Relaxed structures: Hf3Si3N8

One point defect at a time was put into Hf3Si3N8: N vacancy (site 3 of 4); Si vacancy (site 2 of 2). The perfect cell has 28 atoms. Its lattice was held, and the atoms relaxed.

A neutral N vacancy (site 3 of 4) in Hf3Si3N8 (C2), 28-atom cell, spin-polarized, relaxed in r2SCAN (VASP):
27
Lattice="-4.5972 0 -4.7301 4.68 0 -4.8133 0 -7.3348 0" pbc="T T T"
N -0.984 -6.999 -8.389
Hf 0.84 -3.59 -8.009
Hf 2.285 -7.003 -7.215
Hf -2.15 -3.274 -7.099
Hf -0.926 -0.015 -6.243
N 3.233 -5.652 -6.065
N -3.406 -7.021 -5.858
N 1.195 -3.333 -5.843
N -1.117 -5.287 -5.693
N -3.539 -3.986 -5.688
N 3.497 -1.581 -5.741
N 0.976 -0.42 -5.704
Si -2.838 -5.48 -5.164
Si 1.834 -1.841 -5.17
Si 0.077 -4.298 -4.767
Si 4.674 -0.617 -4.811
Si 2.931 -5.554 -4.388
Si -1.754 -1.888 -4.428
N 1.233 -5.299 -3.865
N 3.586 -4.029 -3.945
N -1.051 -0.378 -3.852
N -3.434 -1.589 -3.812
N -1.002 -3.32 -3.681
N -3.143 -5.523 -3.503
N 1.668 -1.818 -3.451
Hf 0.81 -7.29 -3.263
Hf -0.86 -3.678 -1.515

A neutral N vacancy (site 3 of 4) in Hf3Si3N8 (C2), 28-atom cell, spin-polarized, relaxed in PBEsol (VASP):
27
Lattice="-4.5804 0 -4.7184 4.6603 0 -4.7988 0 -7.3339 0" pbc="T T T"
N -1.032 -7.003 -8.371
Hf 0.887 -3.621 -8.01
Hf 2.306 -7.033 -7.183
Hf -2.163 -3.304 -7.083
Hf -0.914 -7.331 -6.227
N 3.237 -5.633 -6.059
N -3.384 -7.036 -5.861
N 1.162 -3.325 -5.847
N -1.109 -5.29 -5.682
N 3.482 -1.575 -5.741
N 0.987 -0.399 -5.668
N -3.502 -3.974 -5.623
Si 1.825 -1.847 -5.153
Si -2.826 -5.506 -5.145
Si 4.651 -0.604 -4.798
Si 0.059 -4.281 -4.747
Si 2.917 -5.532 -4.379
Si -1.767 -1.888 -4.443
N 3.589 -4 -3.933
N -1.039 -0.377 -3.869
N 1.231 -5.249 -3.816
N -3.432 -1.582 -3.788
N -1.05 -3.329 -3.661
N -3.163 -5.579 -3.484
N 1.641 -1.84 -3.43
Hf 0.829 -7.282 -3.28
Hf -0.835 -3.663 -1.505

A neutral Si vacancy (site 2 of 2) in Hf3Si3N8 (C2), 28-atom cell, spin-polarized, relaxed in r2SCAN (VASP) (doubtful: the cell, or its vacuum, may be too small for this result):
27
Lattice="-4.5972 0 -4.7301 4.68 0 -4.8133 0 -7.3348 0" pbc="T T T"
N -0.725 -7.09 -8.333
Hf 1.09 -3.61 -8.122
N -1.836 -5.533 -6.528
N 1.488 -3.197 -6.153
Hf -0.781 -0.069 -6.249
N 3.115 -5.583 -5.85
N -1.358 -1.954 -5.939
N -3.627 -3.935 -5.699
N 3.477 -1.539 -5.692
N 1.113 -0.231 -5.633
Si -3.175 -5.57 -5.377
Si 1.817 -1.79 -5.262
Si -1.734 -1.79 -4.281
Si 3.258 -5.57 -4.167
N -3.394 -1.539 -3.851
N -1.03 -0.231 -3.91
N 3.71 -3.935 -3.844
N -3.032 -5.583 -3.693
N 1.441 -1.954 -3.605
N -1.406 -3.197 -3.39
Hf 0.864 -0.069 -3.295
N 1.919 -5.533 -3.015
Hf -2.299 -6.88 -2.365
Hf 2.34 -3.289 -2.407
Hf -1.008 -3.61 -1.421
N 0.808 -7.09 -1.21
Si 0 -0.7 0
